Relaxed structures: CsPbInCl6

In CsPbInCl6, every In atom was replaced by Al or Ga. Each began in the structure of CsPbInCl6, and the atoms and the lattice relaxed within its symmetry.

CsPbInCl6 (P312), relaxed in r2SCAN (our DFT code):
{"group": "P312", "cell": {"a": 7.17, "c": 7.535}, "sites": [["Cl", "6l", 0.2954, 0.0175, 0.6976], ["Cs", "1c", "1/3", "2/3", 0], ["In", "1b", 0, 0, 0.5], ["Pb", "1f", "2/3", "1/3", 0.5]]}

CsPbInCl6 (P312), relaxed in LDA (GPAW):
{"group": "P312", "cell": {"a": 7.028, "c": 7.05}, "sites": [["Cl", "6l", 0.2972, 0.0213, 0.7101], ["Cs", "1c", "1/3", "2/3", 0], ["In", "1b", 0, 0, 0.5], ["Pb", "1f", "2/3", "1/3", 0.5]]}

CsPbAlCl6 (P312), relaxed in PBEsol (our DFT code):
{"group": "P312", "cell": {"a": 6.932, "c": 7.315}, "sites": [["Al", "1b", 0, 0, 0.5], ["Cl", "6l", 0.276, 0.0075, 0.6883], ["Cs", "1c", "1/3", "2/3", 0], ["Pb", "1f", "2/3", "1/3", 0.5]]}

CsPbAlCl6 (P312), relaxed in LDA (GPAW):
{"group": "P312", "cell": {"a": 6.83, "c": 7.048}, "sites": [["Al", "1b", 0, 0, 0.5], ["Cl", "6l", 0.2765, 0.0064, 0.6942], ["Cs", "1c", "1/3", "2/3", 0], ["Pb", "1f", "2/3", "1/3", 0.5]]}

CsPbGaCl6 (P312), relaxed in PBEsol (our DFT code):
{"group": "P312", "cell": {"a": 6.971, "c": 7.34}, "sites": [["Cl", "6l", 0.2803, 0.0097, 0.691], ["Cs", "1c", "1/3", "2/3", 0], ["Ga", "1b", 0, 0, 0.5], ["Pb", "1f", "2/3", "1/3", 0.5]]}

CsPbGaCl6 (P312), relaxed in LDA (GPAW):
{"group": "P312", "cell": {"a": 6.866, "c": 7.077}, "sites": [["Cl", "6l", 0.2813, 0.0087, 0.6974], ["Cs", "1c", "1/3", "2/3", 0], ["Ga", "1b", 0, 0, 0.5], ["Pb", "1f", "2/3", "1/3", 0.5]]}

CsPbGaCl6 (P312), held on the lattice of CsPbInCl6, relaxed in r2SCAN (our DFT code):
{"group": "P312", "cell": {"a": 7.17, "c": 7.538}, "sites": [["Cl", "6l", 0.2785, 0.0131, 0.6849], ["Cs", "1c", "1/3", "2/3", 0], ["Ga", "1b", 0, 0, 0.5], ["Pb", "1f", "2/3", "1/3", 0.5]]}

CsPbGaCl6 (P312), held on the lattice of CsPbInCl6, relaxed in PBEsol (our DFT code):
{"group": "P312", "cell": {"a": 7.124, "c": 7.405}, "sites": [["Cl", "6l", 0.2799, 0.0149, 0.6878], ["Cs", "1c", "1/3", "2/3", 0], ["Ga", "1b", 0, 0, 0.5], ["Pb", "1f", "2/3", "1/3", 0.5]]}

CsPbGaCl6 (P312), held on the lattice of CsPbInCl6, relaxed in LDA (GPAW):
{"group": "P312", "cell": {"a": 7.03, "c": 7.042}, "sites": [["Cl", "6l", 0.2809, 0.0146, 0.6963], ["Cs", "1c", "1/3", "2/3", 0], ["Ga", "1b", 0, 0, 0.5], ["Pb", "1f", "2/3", "1/3", 0.5]]}
